Crystal record: Ru2Co2CuAl3 (P2/m)

The starting structure is that of RuAl (Pm-3m), with 1/4 of the Al replaced by Cu and 1/2 of the Ru replaced by Co in one ordered arrangement.

The geometry is from PBE (VASP, 500 eV cutoff) under symmetry constraints. Single-point runs followed with r2SCAN (GPAW). Values from the machine-learned potential SevenNet-0 follow a separate relaxation.

Computing times, on virtual CPUs of a shared server
Method | k-points | One run
PBE (VASP) | 7×12×6 | not given
r2SCAN (GPAW) | 7×12×6 | 7.2 min on 8 CPUs
SevenNet-0 | n/a | under 1 s on 1 CPU
One run is the wall time to compute the 8-atom cell from scratch, at fixed geometry with those k-points, plus any analysis of its bands, orbitals and charges, which differs between methods.

The density of states is a broadened average over interpolated bands, and can be 20% or more from the value at the Fermi level itself. The properties listed below are for a state with no moment on Co.

The crystal is monoclinic (P2/m). Its primitive cell in POSCAR format:
Ru2Co2CuAl3
1.0
0 5.821 0.0004
2.9532 0 0
0 -2.9553 -5.8413
Al Co Cu Ru
3 2 1 2
Direct
0.262 0 0.4995
0.5 0 0
0.738 0 0.5005
0.3737 0.5 0.2498
0.6263 0.5 0.7502
0 0 0
0.8781 0.5 0.2492
0.1219 0.5 0.7508

At 0 K, SevenNet-0 finds no imaginary vibration in a supercell of 16 atoms.

Formation energy (eV/atom): PBE gives −0.353, SevenNet-0 gives −0.391
Volume per atom (Å³): PBE gives 12.55, SevenNet-0 gives 12.75
Bulk modulus (GPa): SevenNet-0 gives 158
Density of states at E_F (states/eV per atom): PBE gives 0.96, r2SCAN gives 0.82

It has no band gap in PBE, and the states at the Fermi level are mainly Co d and Ru d.